Relaxed structures: TaS2

The amount of Ge in TaS2 was varied, by putting it in place of one S atom (site 1 of 2) in cells of 24 and 6 atoms. In each cell the atoms and the lattice relaxed.

TaS2 (R-3m), relaxed in r2SCAN+rVV10 (our DFT code):
{"group": "R-3m", "cell": {"a": 3.366, "c": 36.09}, "sites": [["S", "6c", 0, 0, 0.2088], ["S", "6c", 0, 0, 0.3736], ["Ta", "6c", 0, 0, 0.0824]]}

TaS2 (R-3m), relaxed in r2SCAN+rVV10+SOC (our DFT code):
{"group": "R-3m", "cell": {"a": 3.365, "c": 36.092}, "sites": [["S", "6c", 0, 0, 0.2088], ["S", "6c", 0, 0, 0.3737], ["Ta", "6c", 0, 0, 0.0824]]}

TaS2 (R-3m), relaxed in rev-vdW-DF2 (CP2K):
{"group": "R-3m", "cell": {"a": 3.355, "c": 35.906}, "sites": [["S", "6c", 0, 0, 0.2082], ["S", "6c", 0, 0, 0.3729], ["Ta", "6c", 0, 0, 0.0823]]}

Ge substituting for S (site 1 of 2) in TaS2 (R-3m), 6.25% Ge, relaxed in r2SCAN+rVV10 (our DFT code):
{"group": "R3m", "cell": {"a": 6.736, "c": 36.07}, "sites": [["Ge", "3a", 0, 0, 0.2018], ["S", "3a", 0, 0, 0.374], ["S", "3a", 0, 0, 0.6254], ["S", "3a", 0, 0, 0.7916], ["S", "9b", 0.0011, 0.5006, 0.3739], ["S", "9b", 0.0017, 0.5008, 0.7915], ["S", "9b", 0.0018, 0.5009, 0.6269], ["S", "9b", 0.1679, 0.3357, 0.5427], ["Ta", "3a", 0, 0, 0.0821], ["Ta", "3a", 0, 0, 0.9176], ["Ta", "9b", 0.0006, 0.5003, 0.0829], ["Ta", "9b", 0.0067, 0.5034, 0.918]]}

Ge substituting for S (site 1 of 2) in TaS2 (R-3m), 6.25% Ge, relaxed in rVV10 (our DFT code):
{"group": "R3m", "cell": {"a": 6.801, "c": 36.256}, "sites": [["Ge", "3a", 0, 0, 0.7999], ["S", "3a", 0, 0, 0.2082], ["S", "3a", 0, 0, 0.3737], ["S", "3a", 0, 0, 0.6267], ["S", "9b", 0.0017, 0.5009, 0.7909], ["S", "9b", 0.1674, 0.3348, 0.9601], ["S", "9b", 0.1677, 0.3353, 0.5416], ["S", "9b", 0.1678, 0.3356, 0.7056], ["Ta", "3a", 0, 0, 0.0823], ["Ta", "3a", 0, 0, 0.9183], ["Ta", "9b", 0.1671, 0.3342, 0.2506], ["Ta", "9b", 0.1694, 0.3387, 0.4148]]}

Ge substituting for S (site 1 of 2) in TaS2 (R-3m), 6.25% Ge, relaxed in r2SCAN+rVV10+SOC (our DFT code):
{"group": "R3m", "cell": {"a": 6.733, "c": 36.087}, "sites": [["Ge", "3a", 0, 0, 0.7983], ["S", "3a", 0, 0, 0.2085], ["S", "3a", 0, 0, 0.3746], ["S", "3a", 0, 0, 0.626], ["S", "9b", 0.0023, 0.5011, 0.7906], ["S", "9b", 0.1672, 0.3345, 0.9594], ["S", "9b", 0.1675, 0.335, 0.5418], ["S", "9b", 0.1675, 0.3351, 0.7064], ["Ta", "3a", 0, 0, 0.0823], ["Ta", "3a", 0, 0, 0.9179], ["Ta", "9b", 0.1669, 0.3339, 0.2505], ["Ta", "9b", 0.17, 0.34, 0.4154]]}

Ge substituting for S (site 1 of 2) in TaS2 (R-3m), 25% Ge, relaxed in r2SCAN+rVV10 (our DFT code):
6
Lattice="1.6356 2.833 0 -3.2713 0 0 0 -1.8887 12.6343" pbc="T T T"
S 0 1.889 1.526
Ta 0 0 3.089
S -1.636 0.944 4.652
Ge 0 0 7.652
Ta -1.636 0.944 9.728
S -1.636 -0.944 11.256

Ge substituting for S (site 1 of 2) in TaS2 (R-3m), 25% Ge, relaxed in rVV10 (our DFT code):
6
Lattice="1.6544 2.8655 0 -3.3088 0 0 0 -1.9103 12.7399" pbc="T T T"
S 0 1.91 1.515
Ta 0 0 3.102
S -1.654 0.955 4.689
Ge 0 0 7.697
Ta -1.654 0.955 9.833
S -1.654 -0.955 11.384

Ge substituting for S (site 1 of 2) in TaS2 (R-3m), 25% Ge, relaxed in r2SCAN+rVV10+SOC (our DFT code):
6
Lattice="1.6352 2.8323 0 -3.2704 0 0 0 -1.8882 12.6361" pbc="T T T"
S 0 1.888 1.527
Ta 0 0 3.089
S -1.635 0.944 4.652
Ge 0 0 7.654
Ta -1.635 0.944 9.729
S -1.635 -0.944 11.257

Ge substituting for S (site 1 of 2) in TaS2 (R-3m), 25% Ge, relaxed in rev-vdW-DF2 (CP2K):
6
Lattice="1.6367 2.8349 0 -3.2735 0 0 0 -1.8899 12.6084" pbc="T T T"
S 0 1.89 1.496
Ta 0 0 3.072
S -1.637 0.945 4.649
Ge 0 0 7.607
Ta -1.637 0.945 9.732
S -1.637 -0.945 11.271
